Computed properties of La2Ge (P63/mmc)

This crystal was derived from Ca2Ge (P63mc) by replacing Ca by La.

The geometry is from PBEsol (Quantum ESPRESSO, 40 Ry cutoff) under symmetry constraints. Single-point runs followed with LAK (VASP). Values from the machine-learned potential SevenNet-0 follow a separate relaxation.

Computing times, on virtual CPUs of a shared server
Method | k-points | One run
PBEsol (Quantum ESPRESSO) | 8×8×5 | 3.5 min on 4 CPUs
LAK (VASP) | 8×8×5 | not given
SevenNet-0 | n/a | under 1 s on 1 CPU
One run is the wall time to compute the 6-atom cell from scratch, at fixed geometry with those k-points, plus any analysis of its bands, orbitals and charges, which differs between methods.

A machine-learned potential finds that this structure, once disturbed, distorts and gains at least 40 meV per atom. The density of states is a broadened average over interpolated bands, and can be 20% or more from the value at the Fermi level itself.

The crystal is hexagonal (P63/mmc). Its primitive cell in extended XYZ format, in Å:
6
Lattice="5.2935 0 0 -2.6467 4.5843 0 0 0 6.6831" pbc="T T T"
La 0 0 0.223
La 0 0 3.564
La 0 3.056 5.235
La 2.647 1.528 1.894
Ge 0 3.056 1.894
Ge 2.647 1.528 5.235

Property | Method and value
Formation energy (eV/atom) | PBEsol gives −0.582, SevenNet-0 gives −0.564
Volume per atom (Å³) | PBEsol gives 27.03, SevenNet-0 gives 28.82
Density of states at E_F (states/eV per atom) | PBEsol gives 1.40, LAK gives 1.27

It has no band gap in PBEsol, and the states at the Fermi level are mainly La d.

At 0 K, SevenNet-0 finds it unstable, with imaginary vibration at the zone centre (down to 26i cm⁻¹).